Relaxed structures: CoGe

Biaxial strain was applied to CoGe in the (11-20) plane. Positive strain is tensile. The atoms and the rest of the lattice relaxed, so that the only stress is the imposed one.

CoGe (R-3m), -0.5% biaxial strain in the (11-20) plane, spin-polarized, relaxed in PBEsol (GPAW):
{"group": "C2/m", "cell": {"a": 4.809, "b": 2.808, "c": 3.976, "beta": 113.78}, "sites": [["Co", "2d", 0, 0.5, 0.5], ["Ge", "2a", 0, 0, 0]]}

CoGe (R-3m), +0.5% biaxial strain in the (11-20) plane, spin-polarized, relaxed in PBEsol (GPAW):
{"group": "C2/m", "cell": {"a": 4.858, "b": 2.775, "c": 4.016, "beta": 113.78}, "sites": [["Co", "2d", 0, 0.5, 0.5], ["Ge", "2a", 0, 0, 0]]}

CoGe (R-3m), +1% biaxial strain in the (11-20) plane, spin-polarized, relaxed in PBEsol (GPAW):
{"group": "C2/m", "cell": {"a": 4.882, "b": 2.76, "c": 4.036, "beta": 113.78}, "sites": [["Co", "2d", 0, 0.5, 0.5], ["Ge", "2a", 0, 0, 0]]}

CoGe (R-3m), +1% biaxial strain in the (11-20) plane, other dimensions held, spin-polarized, relaxed in PBEsol (GPAW):
{"group": "C2/m", "cell": {"a": 4.882, "b": 2.791, "c": 4.036, "beta": 113.78}, "sites": [["Co", "2d", 0, 0.5, 0.5], ["Ge", "2a", 0, 0, 0]]}
